Relaxed structures: Sc2Ru12P7

In Sc2Ru12P7, one P atom in 14 (7-fold site) was replaced by S, Cl or Se. All runs used one cell of 42 atoms, in which the atoms and the lattice relaxed.

Sc2Ru12P7 (P-6), relaxed in r2SCAN+D3(BJ):
{"group": "P-6", "cell": {"a": 9.255, "c": 3.866}, "sites": [["P", "1e", "2/3", "1/3", 0], ["P", "3j", 0.0939, 0.4515, 0], ["P", "3k", 0.2638, 0.213, 0.5], ["Ru", "3j", 0.0936, 0.6922, 0], ["Ru", "3j", 0.3924, 0.1689, 0], ["Ru", "3k", 0.0593, 0.2803, 0.5], ["Ru", "3k", 0.5448, 0.4198, 0.5], ["Sc", "1a", 0, 0, 0], ["Sc", "1d", "1/3", "2/3", 0.5]]}

Sc2Ru12P7 (P-6), relaxed in HSE06:
{"group": "P-6", "cell": {"a": 9.23, "c": 3.87}, "sites": [["P", "1e", "2/3", "1/3", 0], ["P", "3j", 0.0942, 0.6436, 0], ["P", "3k", 0.2652, 0.0521, 0.5], ["Ru", "3j", 0.0927, 0.4015, 0], ["Ru", "3j", 0.393, 0.224, 0], ["Ru", "3k", 0.0603, 0.7796, 0.5], ["Ru", "3k", 0.545, 0.1258, 0.5], ["Sc", "1a", 0, 0, 0], ["Sc", "1d", "1/3", "2/3", 0.5]]}

Sc2Ru12P7 (P-6), relaxed in HSEsol:
{"group": "P-6", "cell": {"a": 9.181, "c": 3.841}, "sites": [["P", "1e", "2/3", "1/3", 0], ["P", "3j", 0.0938, 0.4507, 0], ["P", "3k", 0.2651, 0.2136, 0.5], ["Ru", "3j", 0.0926, 0.6915, 0], ["Ru", "3j", 0.393, 0.1695, 0], ["Ru", "3k", 0.0597, 0.2806, 0.5], ["Ru", "3k", 0.5455, 0.42, 0.5], ["Sc", "1a", 0, 0, 0], ["Sc", "1d", "1/3", "2/3", 0.5]]}

S substituting for P (7-fold site) in Sc2Ru12P7 (P-6), 1 in 14, relaxed in r2SCAN:
42
Lattice="0 0 7.7849 9.2908 -0.027 0 -4.6688 8.0489 0" pbc="T T T"
Ru 6.397 1.338 0.008
Ru 2.598 1.79 0.002
Ru -0.998 3.219 0.007
Ru 4.905 4.879 0.006
S 2.178 0.43 1.946
Ru 4.416 0.978 1.946
P 7.811 1.686 1.946
Ru 0.74 2.228 1.946
Ru 6.181 3.372 1.946
Ru 3.286 3.654 1.946
Sc -0.01 5.345 1.946
P 3.88 5.921 1.946
Ru -3.077 6.321 1.946
Ru 2.282 7.548 1.946
Ru 6.397 1.338 3.884
Ru 2.598 1.79 3.891
P 4.633 2.681 3.897
Ru -0.998 3.219 3.885
P 1.217 3.621 3.897
Ru 4.905 4.879 3.886
P -2.114 5.158 3.896
Ru 2.344 5.549 3.896
Ru -1.342 7.264 3.91
P 0.883 7.257 3.896
Sc 4.596 8.02 3.922
P 2.205 0.404 5.839
Ru 4.461 1.001 5.839
P 7.816 1.694 5.839
Ru 0.743 2.251 5.839
Ru 6.183 3.355 5.839
Ru 3.287 3.645 5.839
Sc -0.014 5.354 5.839
P 3.878 5.909 5.839
Ru -3.088 6.276 5.839
Ru 2.291 7.558 5.839
P 4.633 2.681 7.78
P 1.217 3.621 7.781
P -2.114 5.158 7.781
Ru 2.344 5.549 7.781
Ru -1.342 7.264 7.768
P 0.883 7.257 7.782
Sc 4.596 8.02 7.755

S substituting for P (7-fold site) in Sc2Ru12P7 (P-6), 1 in 14, relaxed in PBEsol:
42
Lattice="0 0 7.7166 9.2612 -0.0233 0 -4.6508 8.0209 0" pbc="T T T"
Ru 6.383 1.342 0.008
Ru 2.595 1.776 0.003
Ru -0.986 3.198 0.007
Ru 4.881 4.868 0.007
S 2.184 0.418 1.929
Ru 4.418 0.964 1.929
P 7.796 1.688 1.929
Ru 0.752 2.216 1.929
Ru 6.166 3.38 1.929
Ru 3.259 3.638 1.929
Sc -0.008 5.328 1.929
P 3.861 5.907 1.929
Ru -3.071 6.294 1.929
Ru 2.271 7.534 1.929
Ru 6.383 1.342 3.85
Ru 2.595 1.776 3.855
P 4.62 2.674 3.862
Ru -0.986 3.198 3.851
P 1.226 3.614 3.861
Ru 4.881 4.868 3.852
P -2.108 5.128 3.861
Ru 2.34 5.544 3.862
Ru -1.354 7.241 3.872
P 0.869 7.244 3.862
Sc 4.587 7.996 3.885
P 2.2 0.394 5.787
Ru 4.46 0.986 5.787
P 7.8 1.696 5.787
Ru 0.753 2.243 5.787
Ru 6.166 3.361 5.787
Ru 3.263 3.63 5.787
Sc -0.011 5.334 5.787
P 3.86 5.896 5.787
Ru -3.079 6.244 5.787
Ru 2.28 7.542 5.787
P 4.62 2.674 7.713
P 1.226 3.614 7.714
P -2.108 5.128 7.714
Ru 2.34 5.544 7.713
Ru -1.354 7.241 7.703
P 0.869 7.244 7.713
Sc 4.587 7.996 7.69

S substituting for P (7-fold site) in Sc2Ru12P7 (P-6), 1 in 14, relaxed in r2SCAN+D3(BJ):
42
Lattice="0 0 7.7392 9.2555 -0.0262 0 -4.6504 8.0179 0" pbc="T T T"
Ru 6.377 1.336 0.008
Ru 2.588 1.779 0.002
Ru -0.991 3.205 0.007
Ru 4.882 4.863 0.006
S 2.17 0.424 1.935
Ru 4.407 0.972 1.935
P 7.785 1.68 1.935
Ru 0.74 2.218 1.935
Ru 6.159 3.366 1.935
Ru 3.266 3.638 1.935
Sc -0.009 5.325 1.935
P 3.864 5.902 1.935
Ru -3.067 6.295 1.935
Ru 2.272 7.522 1.935
Ru 6.377 1.336 3.862
Ru 2.588 1.779 3.868
P 4.616 2.67 3.874
Ru -0.991 3.205 3.863
P 1.217 3.611 3.874
Ru 4.882 4.863 3.863
P -2.106 5.133 3.873
Ru 2.335 5.532 3.873
Ru -1.342 7.235 3.885
P 0.875 7.233 3.873
Sc 4.581 7.991 3.897
P 2.195 0.4 5.804
Ru 4.45 0.993 5.804
P 7.79 1.688 5.804
Ru 0.743 2.242 5.804
Ru 6.16 3.349 5.804
Ru 3.269 3.629 5.804
Sc -0.014 5.333 5.804
P 3.862 5.89 5.804
Ru -3.076 6.25 5.804
Ru 2.282 7.531 5.804
P 4.616 2.67 7.735
P 1.217 3.611 7.735
P -2.106 5.133 7.736
Ru 2.335 5.532 7.736
Ru -1.342 7.235 7.724
P 0.875 7.233 7.736
Sc 4.581 7.991 7.712

S substituting for P (7-fold site) in Sc2Ru12P7 (P-6), 1 in 14, relaxed in HSE06:
42
Lattice="0 0 7.74 9.2311 -0.0293 0 -4.6409 7.9991 0" pbc="T T T"
Ru 6.355 1.33 0.008
Ru 2.581 1.775 0.004
Ru -0.997 3.199 0.008
Ru 4.87 4.846 0.007
S 2.172 0.434 1.935
Ru 4.39 0.976 1.935
P 7.753 1.672 1.935
Ru 0.733 2.209 1.935
Ru 6.137 3.35 1.935
Ru 3.262 3.627 1.935
Sc -0.012 5.309 1.935
P 3.856 5.877 1.935
Ru -3.052 6.288 1.935
Ru 2.26 7.493 1.935
Sc 9.205 -0.029 3.9
Ru 6.355 1.33 3.862
Ru 2.581 1.775 3.866
P 4.602 2.662 3.875
Ru -0.997 3.199 3.862
P 1.206 3.595 3.875
Ru 4.87 4.846 3.863
P -2.103 5.13 3.874
Ru 2.33 5.509 3.874
Ru -1.334 7.224 3.885
P 0.88 7.21 3.874
P 2.194 0.406 5.805
Ru 4.435 0.996 5.805
P 7.759 1.681 5.805
Ru 0.735 2.241 5.805
Ru 6.141 3.334 5.805
Ru 3.266 3.617 5.805
Sc -0.017 5.318 5.805
P 3.856 5.866 5.805
Ru -3.063 6.239 5.805
Ru 2.271 7.503 5.805
Sc 9.205 -0.029 7.71
P 4.602 2.662 7.735
P 1.206 3.595 7.735
P -2.103 5.13 7.736
Ru 2.33 5.509 7.736
Ru -1.334 7.224 7.725
P 0.88 7.21 7.736

S substituting for P (7-fold site) in Sc2Ru12P7 (P-6), 1 in 14, relaxed in HSEsol:
42
Lattice="0 0 7.6851 9.1803 -0.0274 0 -4.6139 7.9539 0" pbc="T T T"
Ru 6.324 1.326 0.008
Ru 2.568 1.762 0.004
Ru -0.991 3.178 0.008
Ru 4.84 4.821 0.007
S 2.164 0.427 1.921
Ru 4.373 0.973 1.921
P 7.714 1.665 1.921
Ru 0.733 2.196 1.921
Ru 6.102 3.337 1.921
Ru 3.24 3.602 1.921
Sc -0.011 5.279 1.921
P 3.832 5.846 1.921
Ru -3.036 6.25 1.921
Ru 2.246 7.455 1.921
Ru 6.324 1.326 3.835
Ru 2.568 1.762 3.838
P 4.578 2.648 3.847
Ru -0.991 3.178 3.835
P 1.203 3.576 3.847
Ru 4.84 4.821 3.836
P -2.092 5.099 3.846
Ru 2.32 5.481 3.847
P 0.872 7.172 3.847
Sc 9.157 -0.028 3.869
Ru -1.331 7.187 3.855
P 2.183 0.401 5.764
Ru 4.417 0.99 5.764
P 7.719 1.674 5.764
Ru 0.735 2.229 5.764
Ru 6.105 3.321 5.764
Ru 3.246 3.592 5.764
Sc -0.016 5.289 5.764
P 3.834 5.835 5.764
Ru -3.045 6.2 5.764
Ru 2.259 7.464 5.764
Sc 9.157 -0.028 7.658
P 4.578 2.648 7.681
P 1.203 3.576 7.681
P -2.092 5.099 7.682
Ru 2.32 5.481 7.681
Ru -1.331 7.187 7.672
P 0.872 7.172 7.681

Cl substituting for P (7-fold site) in Sc2Ru12P7 (P-6), 1 in 14, relaxed in r2SCAN:
42
Lattice="0 0 7.7935 9.3019 -0.0433 0 -4.6883 8.0674 0" pbc="T T T"
Ru 6.388 1.324 0.015
Ru -1.007 3.227 0.006
Ru 4.914 4.882 0.006
P 0.895 7.25 0.003
Cl 2.096 0.436 1.948
Ru 4.383 0.946 1.948
P 7.813 1.678 1.948
Ru 0.723 2.262 1.948
Ru 6.182 3.374 1.948
Ru 3.302 3.653 1.948
Sc -0.015 5.348 1.948
P 3.889 5.928 1.948
Ru -3.06 6.311 1.948
Ru 2.285 7.555 1.948
Ru 6.388 1.324 3.881
Ru 2.599 1.804 3.903
P 4.638 2.686 3.903
Ru -1.007 3.227 3.89
P 1.207 3.632 3.905
Ru 4.914 4.882 3.891
P -2.114 5.166 3.911
Ru 2.349 5.547 3.9
P 0.895 7.25 3.894
Ru -1.316 7.254 3.952
Sc 4.541 8.015 3.985
P 2.202 0.402 5.845
Ru 4.459 1.013 5.845
P 7.814 1.691 5.845
Ru 0.736 2.251 5.845
Ru 6.191 3.349 5.845
Ru 3.284 3.641 5.845
Sc -0.008 5.353 5.845
P 3.868 5.907 5.845
Ru -3.109 6.296 5.845
Ru 2.275 7.567 5.845
Ru -1.316 7.254 7.739
Sc 4.541 8.015 7.705
Ru 2.599 1.804 7.787
P 4.638 2.686 7.788
P 1.207 3.632 7.785
P -2.114 5.166 7.779
Ru 2.349 5.547 7.79

Cl substituting for P (7-fold site) in Sc2Ru12P7 (P-6), 1 in 14, relaxed in PBEsol:
42
Lattice="0 0 7.7264 9.2696 -0.0409 0 -4.6702 8.0342 0" pbc="T T T"
Ru 6.371 1.329 0.016
Ru -0.992 3.203 0.006
Ru 4.889 4.868 0.008
P 0.878 7.231 0
Cl 2.112 0.432 1.932
Ru 4.378 0.928 1.932
P 7.794 1.677 1.932
Ru 0.736 2.238 1.932
Ru 6.173 3.387 1.932
Ru 3.274 3.632 1.932
Sc -0.015 5.326 1.932
P 3.866 5.912 1.932
Ru -3.065 6.304 1.932
Ru 2.266 7.533 1.932
Ru 6.371 1.329 3.847
Ru 2.594 1.783 3.867
P 4.621 2.677 3.867
Ru -0.992 3.203 3.857
P 1.219 3.619 3.871
Ru 4.889 4.868 3.856
P -2.111 5.129 3.876
Ru 2.345 5.537 3.867
Ru -1.332 7.223 3.912
P 0.878 7.231 3.863
Sc 4.538 7.987 3.935
P 2.198 0.389 5.795
Ru 4.456 0.992 5.795
P 7.794 1.688 5.795
Ru 0.745 2.239 5.795
Ru 6.173 3.353 5.795
Ru 3.262 3.622 5.795
Sc -0.006 5.328 5.795
P 3.848 5.892 5.795
Ru -3.1 6.258 5.795
Ru 2.261 7.546 5.795
Ru 2.594 1.783 7.722
P 4.621 2.677 7.723
P 1.219 3.619 7.718
P -2.111 5.129 7.714
Ru 2.345 5.537 7.723
Ru -1.332 7.223 7.677
Sc 4.538 7.987 7.655

Cl substituting for P (7-fold site) in Sc2Ru12P7 (P-6), 1 in 14, relaxed in r2SCAN+D3(BJ):
42
Lattice="0 0 7.7487 9.2655 -0.0425 0 -4.6694 8.0342 0" pbc="T T T"
Ru 6.367 1.322 0.015
Ru -0.998 3.212 0.006
Ru 4.891 4.865 0.006
P 0.885 7.223 0.001
Cl 2.092 0.433 1.937
Ru 4.373 0.941 1.937
P 7.786 1.67 1.937
Ru 0.723 2.247 1.937
Ru 6.161 3.369 1.937
Ru 3.281 3.635 1.937
Sc -0.014 5.325 1.937
P 3.872 5.908 1.937
Ru -3.054 6.292 1.937
Ru 2.273 7.525 1.937
Ru 6.367 1.322 3.859
Ru 2.588 1.791 3.88
P 4.619 2.675 3.879
Ru -0.998 3.212 3.868
P 1.208 3.62 3.883
Ru 4.891 4.865 3.868
P -2.106 5.139 3.888
Ru 2.34 5.529 3.878
Ru -1.318 7.223 3.924
P 0.885 7.223 3.873
Sc 4.529 7.985 3.953
P 2.192 0.396 5.812
Ru 4.446 1.002 5.812
P 7.787 1.683 5.812
Ru 0.736 2.241 5.812
Ru 6.168 3.341 5.812
Ru 3.267 3.623 5.812
Sc -0.008 5.331 5.812
P 3.853 5.888 5.812
Ru -3.096 6.267 5.812
Ru 2.266 7.537 5.812
Ru 2.588 1.791 7.743
P 4.619 2.675 7.744
P 1.208 3.62 7.741
P -2.106 5.139 7.735
Ru 2.34 5.529 7.745
Ru -1.318 7.223 7.699
Sc 4.529 7.985 7.67

Cl substituting for P (7-fold site) in Sc2Ru12P7 (P-6), 1 in 14, relaxed in HSE06:
42
Lattice="0 0 7.7501 9.241 -0.0457 0 -4.66 8.0135 0" pbc="T T T"
Ru 6.344 1.316 0.015
Ru -1.001 3.204 0.01
Ru 4.878 4.849 0.007
Cl 2.109 0.446 1.938
Ru 4.351 0.951 1.938
P 7.757 1.659 1.938
Ru 0.721 2.226 1.938
Ru 6.14 3.351 1.938
Ru 3.276 3.628 1.938
Sc -0.017 5.304 1.938
P 3.864 5.887 1.938
Ru -3.034 6.289 1.938
Ru 2.253 7.494 1.938
Ru 6.344 1.316 3.86
Ru 2.578 1.787 3.878
P 4.604 2.667 3.882
Ru -1.001 3.204 3.865
P 1.199 3.604 3.884
Ru 4.878 4.849 3.868
P -2.105 5.13 3.888
Ru 2.332 5.506 3.88
Ru -1.313 7.206 3.923
P 0.886 7.199 3.877
Sc 4.51 7.963 3.962
P 2.19 0.401 5.813
Ru 4.432 1.004 5.813
P 7.759 1.674 5.813
Ru 0.73 2.241 5.813
Ru 6.151 3.327 5.813
Ru 3.265 3.611 5.813
Sc -0.013 5.31 5.813
P 3.848 5.866 5.813
Ru -3.079 6.253 5.813
Ru 2.253 7.509 5.813
Ru 2.578 1.787 7.747
P 4.604 2.667 7.743
P 1.199 3.604 7.741
P -2.105 5.13 7.737
Ru 2.332 5.506 7.745
Ru -1.313 7.206 7.702
P 0.886 7.199 7.748
Sc 4.51 7.963 7.663

Cl substituting for P (7-fold site) in Sc2Ru12P7 (P-6), 1 in 14, relaxed in HSEsol:
42
Lattice="0 0 7.6921 9.1881 -0.0467 0 -4.6344 7.967 0" pbc="T T T"
Ru 6.311 1.311 0.014
Ru 2.564 1.768 0
Ru -0.994 3.18 0.011
Ru 4.845 4.821 0.009
Cl 2.104 0.441 1.923
Ru 4.333 0.945 1.923
P 7.715 1.649 1.923
Ru 0.722 2.209 1.923
Ru 6.104 3.337 1.923
Ru 3.25 3.601 1.923
Sc -0.018 5.274 1.923
P 3.837 5.855 1.923
Ru -3.022 6.258 1.923
Ru 2.235 7.453 1.923
Ru 6.311 1.311 3.832
Ru 2.564 1.768 3.846
Ru -0.994 3.18 3.835
Ru 4.845 4.821 3.837
P 0.875 7.159 3.849
P 4.577 2.651 3.853
P 1.196 3.583 3.855
P -2.095 5.096 3.859
Ru 2.32 5.476 3.851
Ru -1.314 7.167 3.89
Sc 4.488 7.916 3.926
P 2.177 0.394 5.769
Ru 4.411 0.994 5.769
P 7.718 1.665 5.769
Ru 0.73 2.229 5.769
Ru 6.114 3.311 5.769
Ru 3.244 3.584 5.769
Sc -0.016 5.28 5.769
P 3.823 5.833 5.769
Ru -3.064 6.212 5.769
Ru 2.237 7.467 5.769
Ru -1.314 7.167 7.648
Sc 4.488 7.916 7.612
P 4.577 2.651 7.685
P 1.196 3.583 7.683
P -2.095 5.096 7.679
Ru 2.32 5.476 7.687
P 0.875 7.159 7.689

Se substituting for P (7-fold site) in Sc2Ru12P7 (P-6), 1 in 14, relaxed in r2SCAN:
42
Lattice="0 0 7.8 9.2959 -0.0086 0 -4.6554 8.0827 0" pbc="T T T"
Ru 6.427 1.348 0.002
Ru 2.353 5.586 0.001
P 0.906 7.307 0.005
Se 2.147 0.408 1.95
Ru 4.489 1.015 1.95
P 7.825 1.715 1.95
Ru 0.72 2.338 1.95
Ru 6.17 3.363 1.95
Ru 3.291 3.687 1.95
Sc 0.005 5.385 1.95
P 3.894 5.938 1.95
Ru -3.054 6.224 1.95
Ru 2.331 7.6 1.95
Ru 6.427 1.348 3.898
Ru 2.611 1.838 3.919
P 4.657 2.692 3.904
Ru -1.007 3.255 3.907
P 1.214 3.657 3.909
Ru 4.912 4.893 3.903
P -2.104 5.196 3.915
Ru 2.353 5.586 3.899
Ru -1.322 7.307 3.934
P 0.906 7.307 3.895
Sc 4.584 8.064 3.971
P 2.209 0.41 5.85
Ru 4.471 1.016 5.85
P 7.822 1.718 5.85
Ru 0.741 2.258 5.85
Ru 6.172 3.369 5.85
Ru 3.272 3.685 5.85
Sc 0.008 5.386 5.85
P 3.887 5.933 5.85
Ru -3.08 6.299 5.85
Ru 2.311 7.596 5.85
Sc 4.584 8.064 7.729
Ru 2.611 1.838 7.781
P 4.657 2.692 7.796
Ru -1.007 3.255 7.793
P 1.214 3.657 7.791
Ru 4.912 4.893 7.797
P -2.104 5.196 7.785
Ru -1.322 7.307 7.766

Se substituting for P (7-fold site) in Sc2Ru12P7 (P-6), 1 in 14, relaxed in PBEsol:
42
Lattice="0 0 7.7312 9.2676 -0.0077 0 -4.6404 8.0555 0" pbc="T T T"
Ru 6.412 1.351 0.002
Ru 2.35 5.58 0.001
P 0.892 7.292 0.004
Se 2.145 0.398 1.933
Ru 4.487 0.999 1.933
P 7.809 1.716 1.933
Ru 0.731 2.327 1.933
Ru 6.154 3.368 1.933
Ru 3.265 3.669 1.933
Sc 0.005 5.367 1.933
P 3.873 5.923 1.933
Ru -3.049 6.198 1.933
Ru 2.318 7.584 1.933
Ru 6.412 1.351 3.864
Ru 2.607 1.823 3.885
P 4.643 2.685 3.869
Ru -0.996 3.231 3.872
P 1.222 3.65 3.875
Ru 4.888 4.881 3.868
P -2.099 5.165 3.882
Ru 2.35 5.58 3.865
Ru -1.333 7.282 3.899
P 0.892 7.292 3.861
Sc 4.576 8.039 3.927
P 2.204 0.4 5.798
Ru 4.471 1.003 5.798
P 7.807 1.718 5.798
Ru 0.749 2.252 5.798
Ru 6.157 3.375 5.798
Ru 3.248 3.67 5.798
Sc 0.009 5.366 5.798
P 3.866 5.921 5.798
Ru -3.074 6.267 5.798
Ru 2.298 7.581 5.798
Ru 2.607 1.823 7.712
P 4.643 2.685 7.728
Ru -0.996 3.231 7.725
P 1.222 3.65 7.722
Ru 4.888 4.881 7.729
P -2.099 5.165 7.715
Ru -1.333 7.282 7.698
Sc 4.576 8.039 7.67

Se substituting for P (7-fold site) in Sc2Ru12P7 (P-6), 1 in 14, relaxed in r2SCAN+D3(BJ):
42
Lattice="0 0 7.7542 9.2602 -0.0082 0 -4.6372 8.0519 0" pbc="T T T"
Ru 6.406 1.346 0.002
Ru 2.345 5.569 0.001
P 0.897 7.282 0.005
Se 2.137 0.404 1.939
Ru 4.477 1.006 1.939
P 7.798 1.708 1.939
Ru 0.72 2.327 1.939
Ru 6.148 3.357 1.939
Ru 3.272 3.67 1.939
Sc 0.005 5.365 1.939
P 3.877 5.919 1.939
Ru -3.044 6.2 1.939
Ru 2.321 7.573 1.939
Ru 6.406 1.346 3.875
Ru 2.601 1.826 3.896
P 4.639 2.683 3.881
Ru -0.999 3.24 3.883
P 1.214 3.647 3.887
Ru 4.889 4.877 3.88
P -2.096 5.171 3.892
Ru 2.345 5.569 3.876
Ru -1.322 7.278 3.91
P 0.897 7.282 3.872
Sc 4.57 8.035 3.942
P 2.199 0.406 5.816
Ru 4.46 1.008 5.816
P 7.796 1.711 5.816
Ru 0.74 2.249 5.816
Ru 6.149 3.363 5.816
Ru 3.253 3.669 5.816
Sc 0.008 5.365 5.816
P 3.87 5.914 5.816
Ru -3.069 6.273 5.816
Ru 2.301 7.569 5.816
Ru 2.601 1.826 7.735
Ru -0.999 3.24 7.748
P 1.214 3.647 7.745
P -2.096 5.171 7.739
Ru -1.322 7.278 7.721
Sc 4.57 8.035 7.689
P 4.639 2.683 7.751
Ru 4.889 4.877 7.751

Se substituting for P (7-fold site) in Sc2Ru12P7 (P-6), 1 in 14, relaxed in HSE06:
42
Lattice="0 0 7.7558 9.2362 -0.0093 0 -4.6261 8.0306 0" pbc="T T T"
Ru 6.384 1.342 0.001
Ru 2.34 5.545 0.001
P 0.903 7.26 0.003
Se 2.142 0.413 1.939
Ru 4.461 1.011 1.939
P 7.768 1.701 1.939
Ru 0.714 2.317 1.939
Ru 6.128 3.343 1.939
Ru 3.27 3.66 1.939
Sc 0.003 5.349 1.939
P 3.872 5.894 1.939
Ru -3.028 6.195 1.939
Ru 2.311 7.544 1.939
Ru 6.384 1.342 3.876
Ru 2.594 1.822 3.895
P 4.625 2.675 3.882
Ru -1.005 3.233 3.883
P 1.204 3.63 3.887
Ru 4.878 4.86 3.88
P -2.094 5.165 3.892
Ru 2.34 5.545 3.877
Ru -1.314 7.264 3.908
P 0.903 7.26 3.874
Sc 4.556 8.012 3.949
P 2.198 0.414 5.817
Ru 4.446 1.01 5.817
P 7.765 1.707 5.817
Ru 0.732 2.249 5.817
Ru 6.131 3.349 5.817
Ru 3.252 3.657 5.817
Sc 0.006 5.35 5.817
P 3.865 5.889 5.817
Ru -3.054 6.26 5.817
Ru 2.294 7.541 5.817
Ru 2.594 1.822 7.739
P 1.204 3.63 7.747
P -2.094 5.165 7.741
Ru -1.314 7.264 7.725
Sc 4.556 8.012 7.685
P 4.625 2.675 7.752
Ru -1.005 3.233 7.751
Ru 4.878 4.86 7.753

Se substituting for P (7-fold site) in Sc2Ru12P7 (P-6), 1 in 14, relaxed in HSEsol:
42
Lattice="0 0 7.7007 9.1867 -0.0082 0 -4.6004 7.984 0" pbc="T T T"
Ru 6.353 1.338 0.002
Ru 2.331 5.515 0
P 0.896 7.22 0.003
Se 2.131 0.407 1.925
Ru 4.441 1.005 1.925
P 7.729 1.694 1.925
Ru 0.715 2.302 1.925
Ru 6.094 3.33 1.925
Ru 3.249 3.633 1.925
Sc 0.003 5.318 1.925
P 3.848 5.862 1.925
Ru -3.013 6.157 1.925
Ru 2.296 7.503 1.925
Ru 6.353 1.338 3.849
P 0.896 7.22 3.847
Ru 2.581 1.807 3.866
P 4.6 2.66 3.854
Ru -0.999 3.209 3.855
P 1.2 3.61 3.86
Ru 4.848 4.835 3.852
P -2.082 5.132 3.865
Ru 2.331 5.515 3.85
Ru -1.31 7.225 3.879
Sc 4.535 7.967 3.916
P 2.187 0.408 5.776
Ru 4.427 1.005 5.776
P 7.727 1.699 5.776
Ru 0.732 2.237 5.776
Ru 6.097 3.337 5.776
Ru 3.234 3.631 5.776
Sc 0.006 5.319 5.776
P 3.843 5.857 5.776
Ru -3.037 6.22 5.776
Ru 2.28 7.501 5.776
Sc 4.535 7.967 7.635
Ru 2.581 1.807 7.685
P 4.6 2.66 7.697
Ru -0.999 3.209 7.696
P 1.2 3.61 7.691
Ru 4.848 4.835 7.699
P -2.082 5.132 7.686
Ru -1.31 7.225 7.672
